Relaxed structures: Ba3TaTi2O9

One point defect at a time was put into Ba3TaTi2O9: Ti vacancy; Ba vacancy (site 1 of 2). The perfect cell has 30 atoms. Its lattice was held, and the atoms relaxed.

A neutral Ti vacancy in Ba3TaTi2O9 (Cmmm), 30-atom cell, relaxed in PBEsol:
29
Lattice="5.6722 0 4.0114 -5.6722 0 4.0114 2.8361 -8.5065 0" pbc="T T T"
O 0.002 -2.827 1.837
O -0.001 -8.431 2.01
O 2.835 -5.74 2.014
Ba 2.837 -2.889 2.005
Ba -0.001 -5.488 2.097
Ba 0.001 -0.128 2.09
Ta -0.007 -8.492 4.011
Ta 5.683 -8.465 4.011
O -1.471 -7.096 4.011
O 1.41 -7.094 4.011
O 4.298 -7.084 4.011
O 7.102 -7.089 4.011
Ti -2.833 -5.673 4.011
Ti 2.836 -5.642 4.011
O -1.592 -4.388 4.011
O 1.591 -4.384 4.011
O 4.271 -4.274 4.011
O 7.065 -4.278 4.011
Ti 5.671 -2.856 4.011
O -4.269 -1.376 4.011
O 4.276 -1.374 4.011
O -1.555 -1.333 4.011
O 1.554 -1.327 4.011
Ba -0.001 -5.488 5.925
Ba 0.001 -0.128 5.933
O -0.001 -8.431 6.012
O 2.835 -5.74 6.008
Ba 2.837 -2.889 6.018
O 0.002 -2.827 6.186

A neutral Ba vacancy (site 1 of 2) in Ba3TaTi2O9 (Cmmm), 30-atom cell, relaxed in PBEsol:
29
Lattice="5.6722 0 4.0114 -5.6722 0 4.0114 2.8361 -8.5065 0" pbc="T T T"
O 5.657 -8.501 2.019
Ba 0.044 -5.628 1.999
O -0.037 -2.871 1.974
Ba 2.844 -2.873 2.03
O 2.799 -5.626 2.065
Ti -2.747 -5.687 3.946
Ti 2.915 -5.704 3.888
Ta 0.035 -8.501 4.026
Ta 5.708 -8.501 4.023
O -1.433 -7.061 3.981
O 7.005 -7.073 3.993
O -1.492 -4.283 4.026
O 4.175 -4.287 4.031
O 1.345 -4.219 4.021
O 7.012 -4.204 4.019
O -4.277 -1.431 3.973
O 4.176 -1.432 3.97
O 1.34 -7.065 4.079
O 4.234 -7.066 4.078
Ti 0.091 -2.808 4.1
O -1.504 -1.423 4.055
O 1.405 -1.437 4.065
Ti 5.748 -2.791 4.163
Ba 2.836 -8.501 6.03
O 5.589 -8.503 6.03
Ba 0.008 -5.599 6.023
Ba 2.876 -2.892 6.045
O -0.049 -2.818 5.954
O 2.787 -5.678 6.104
